Relaxed structures: FePd2Ni

One point defect at a time was put into FePd2Ni: Ni-on-Pd antisite (next to 2 Fe, 4 Ni and 6 Pd); Ni-on-Pd antisite (next to 4 Fe, 2 Ni and 6 Pd). The perfect cell has 32 atoms. Its lattice was held, and the atoms relaxed.

A neutral Ni-on-Pd antisite (next to 2 Fe, 4 Ni and 6 Pd) in FePd2Ni (P2/m), 32-atom cell, spin-polarized, relaxed in PBEsol (VASP):
{"group": "C2/m", "cell": {"a": 10.42, "b": 10.645, "c": 7.491, "beta": 91.5}, "sites": [["Fe", "2a", 0, 0, 0], ["Fe", "2b", 0, 0.5, 0], ["Fe", "4f", 0.25, 0.25, 0.5], ["Fe", "4g", 0, 0.2494, 0], ["Fe", "4i", 0.2455, 0, 0.5034], ["Ni", "2c", 0, 0, 0.5], ["Ni", "8j", 0.1248, 0.1216, 0.7456], ["Ni", "8j", 0.1257, 0.3742, 0.7487], ["Pd", "2d", 0, 0.5, 0.5], ["Pd", "4e", 0.25, 0.25, 0], ["Pd", "4h", 0, 0.2462, 0.5], ["Pd", "4i", 0.2499, 0, 0.0009], ["Pd", "8j", 0.1232, 0.1233, 0.2534], ["Pd", "8j", 0.1245, 0.3745, 0.2503]]}

A neutral Ni-on-Pd antisite (next to 4 Fe, 2 Ni and 6 Pd) in FePd2Ni (P2/m), 32-atom cell, spin-polarized, relaxed in PBEsol (VASP):
{"group": "C2/m", "cell": {"a": 10.42, "b": 10.645, "c": 7.491, "beta": 91.5}, "sites": [["Fe", "8j", 0.1243, 0.3795, 0.2457], ["Fe", "8j", 0.1251, 0.1257, 0.2496], ["Ni", "2b", 0, 0.5, 0], ["Ni", "2c", 0, 0, 0.5], ["Ni", "2d", 0, 0.5, 0.5], ["Ni", "4e", 0.25, 0.25, 0], ["Ni", "4h", 0, 0.2513, 0.5], ["Ni", "4i", 0.2457, 0.5, 0.0035], ["Pd", "2a", 0, 0, 0], ["Pd", "4f", 0.25, 0.25, 0.5], ["Pd", "4g", 0, 0.2534, 0], ["Pd", "4i", 0.2498, 0.5, 0.501], ["Pd", "8j", 0.1234, 0.3767, 0.7534], ["Pd", "8j", 0.1247, 0.1256, 0.7501]]}
